CdZn2Te3 (P31m)

CdZn2Te3 was derived from CdZn2S3 (P31m; itself made from ZnS by substitution) by replacing S by Te.

r2SCAN: meta-GGA DFT (our DFT code), gave the structure
HSE06: hybrid DFT (VASP), at the r2SCAN geometry

Computing times, on virtual CPUs of a shared AMD EPYC server
Method | k-points | One run
r2SCAN (our DFT code) | 4×4×4 | 1.7 min on 1 CPU
r2SCAN+D3(BJ) (our DFT code) | 4×4×4 | 51 s on 1 CPU
OFR2 (VASP) | 4×4×4 | not given
HSE06 (VASP) | 2×2×2 | not given
HSEsol (VASP) | 2×2×2 | not given
One run is the wall time to compute the 12-atom cell from scratch, at fixed geometry with those k-points, plus any analysis of its bands, orbitals and charges, which differs between methods.

Spin-orbit coupling is left out of the properties listed below, though the crystal holds Te. For the thermal conductivity, force constants were fitted to randomly displaced supercells, with k-meshes of their own, for the phonons' Boltzmann equation with three-phonon, four-phonon and isotope scattering. The crystal is perfect, ordered and at its 0 K volume, and conduction and scattering by electrons are left out. With r2SCAN or PBEsol, half of about 90 measured crystals came within a fifth and nine in ten within a factor of 2, not counting the softest and most anharmonic, for which no value is given. A random alloy can conduct several times less than an ordered one, and tens of times less if its masses differ widely. A learned potential lacks long-range dipole forces, and is typically 10 to 25% from DFT.

{"space_group": "P31m (No. 157)", "abc_angstrom": [7.646, 7.646, 7.278], "angles": [90, 90, 120], "sites": [["Te", "2b", 0.3333, 0.6667, 0.3923], ["Te", "3c", 0, 0.317, 0.8638], ["Te", "1a", 0, 0, 0.3671], ["Zn", "3c", 0, 0.3279, 0.4992], ["Zn", "1a", 0, 0, 0.0009], ["Cd", "2b", 0.3333, 0.6667, 0.0042]]}

At 0 K, r2SCAN finds no imaginary vibration at the zone centre.

Method | Band gap (eV) | Formation energy (eV/atom) | Volume per atom (Å³) | Mean lattice thermal conductivity at 300 K (W/(m K))
r2SCAN | 1.44 | −0.549 | 30.70 | 5.72
HSE06 | 1.86 | n/a | n/a | n/a

In r2SCAN the gap is direct; the valence edge is mainly Te p; the conduction edge is mainly Zn s and Te s. LDA in the program GPAW disagrees on the band gap, giving 0.68 eV. PBEsol in our DFT code disagrees on the formation energy, giving −0.380 eV/atom.

A sample of this composition has been made, with a cell that fits F-43m (Kosyak et al., 2016).